Crystal record: BaZn2Si (Cmcm)

BaZn2Si was modelled from BaCu2Si (R3m) by replacing Cu by Zn, then relaxing it anew from a structure of space group Cmcm.

We optimised the atoms and lattice with plane-wave r2SCAN, keeping the symmetry. For comparison we relaxed it with the hybrid HSE06, PBEsol and the machine-learned potential PET-OMat-S.

Computing times, on virtual CPUs of a shared Intel Xeon server
Method | k-points | One run
r2SCAN | 9×9×5 | 2.6 min on 2 CPUs
PBEsol | 9×9×5 | 3.8 min on 1 CPU
r2SCAN+SOC | 9×9×5 | 3.9 min on 4 CPUs
HSEsol | 7×7×4 | 3.4 min on 6 CPUs
HSE06 | 7×7×4 | 1.9 min on 8 CPUs
PET-OMat-S | n/a | under 1 s on 1 CPU
One run is the wall time to compute the 8-atom cell from scratch, at fixed geometry with those k-points, plus any analysis of its bands, orbitals and charges, which differs between methods.

HSE06 tends to make a metal's bands too wide and its moments too large, so a GGA is often nearer to measurement. The density of states is a broadened average over interpolated bands, and can be 20% or more from the value at the Fermi level itself.

The crystal is orthorhombic (Cmcm). Its primitive cell in POSCAR format:
BaZn2Si
1.0
2.0931 -6.2289 0
2.0931 6.2289 0
0 0 7.0281
Si Zn Ba
2 4 2
Direct
0.2308 0.7692 0.25
0.7692 0.2308 0.75
0.6709 0.3291 0.0661
0.3291 0.6709 0.9339
0.3291 0.6709 0.5661
0.6709 0.3291 0.4339
0.9497 0.0503 0.25
0.0503 0.9497 0.75

Property | r2SCAN | HSE06 | PBEsol | PET-OMat-S
Formation energy (eV/atom) | −0.255 | −0.222 | −0.240 | −0.196
Volume per atom (Å³) | 22.91 | 23.25 | 22.02 | 23.56
Bulk modulus (GPa) | 50 | 47 | 51 | 39
Density of states at E_F (states/eV per atom) | 0.28 | 0.20 | 0.32 | n/a
Shear modulus (GPa) | 31 | 31 | 29 | 18
Debye temperature from elasticity (K) | 279 | 278 | 270 | 217
Highest phonon at Γ (cm⁻¹) | n/a | 274 | 288 | 245

It has no band gap in r2SCAN. It has none in HSEsol or HSE06 either.

At 0 K, PBEsol finds no imaginary vibration at the zone centre.